Relaxed structures: Hf2ZrTiO8

A uniaxial stress strained Hf2ZrTiO8 along [100]. Positive strain is tensile. Indices refer to the conventional cell of the ordered crystal (I-42m). The atoms and the rest of the lattice relaxed, so that the only stress is the imposed one.

Hf2ZrTiO8 (I-42m), -1.6% uniaxial strain along [100], relaxed in PBE (VASP):
{"group": "I222", "cell": {"a": 4.964, "b": 5.092, "c": 10.576}, "sites": [["Hf", "4j", 0, 0.5, 0.2591], ["O", "8k", 0.2167, 0.2021, 0.659], ["O", "8k", 0.2352, 0.2132, 0.9096], ["Ti", "2a", 0, 0, 0], ["Zr", "2c", 0, 0, 0.5]]}

Hf2ZrTiO8 (I-42m), -0.8% uniaxial strain along [100], relaxed in PBE (VASP):
{"group": "I222", "cell": {"a": 5.004, "b": 5.07, "c": 10.537}, "sites": [["Hf", "4j", 0, 0.5, 0.2552], ["O", "8k", 0.2133, 0.2049, 0.6588], ["O", "8k", 0.2302, 0.2173, 0.9088], ["Ti", "2a", 0, 0, 0], ["Zr", "2c", 0, 0, 0.5]]}

Hf2ZrTiO8 (I-42m), +0.8% uniaxial strain along [100], relaxed in PBE (VASP):
{"group": "I222", "cell": {"a": 5.021, "b": 5.085, "c": 10.512}, "sites": [["Hf", "4j", 0, 0.5, 0.2549], ["O", "8k", 0.2125, 0.2047, 0.3411], ["O", "8k", 0.2296, 0.2175, 0.0913], ["Ti", "2a", 0, 0, 0], ["Zr", "2c", 0, 0, 0.5]]}

Hf2ZrTiO8 (I-42m), +1.6% uniaxial strain along [100], relaxed in PBE (VASP):
{"group": "I222", "cell": {"a": 5.001, "b": 5.125, "c": 10.527}, "sites": [["Hf", "4j", 0, 0.5, 0.2591], ["O", "8k", 0.2157, 0.2013, 0.3408], ["O", "8k", 0.2349, 0.2126, 0.0904], ["Ti", "2a", 0, 0, 0], ["Zr", "2c", 0, 0, 0.5]]}

Hf2ZrTiO8 (I-42m), +1.6% uniaxial strain along [100], other dimensions held, relaxed in PBE (VASP):
{"group": "I222", "cell": {"a": 5.045, "b": 5.125, "c": 10.515}, "sites": [["Hf", "4j", 0, 0.5, 0.2574], ["O", "8k", 0.2137, 0.202, 0.3404], ["O", "8k", 0.2327, 0.2142, 0.0904], ["Ti", "2a", 0, 0, 0], ["Zr", "2c", 0, 0, 0.5]]}
